Relaxed structures: GeSe

Biaxial strain was applied to a sheet of GeSe in its plane. Positive strain is tensile. Only the atoms relaxed in the strained cells.

A sheet of GeSe, +3.2% biaxial strain in its plane, relaxed in PBEsol (VASP):
4
Lattice="4.0718 0 0 0 4.1929 0 0 0 15.748" pbc="T T F"
Se 3.054 4.132 6.588
Ge 1.018 1.684 6.688
Ge 3.054 3.781 9.06
Se 1.018 2.035 9.16
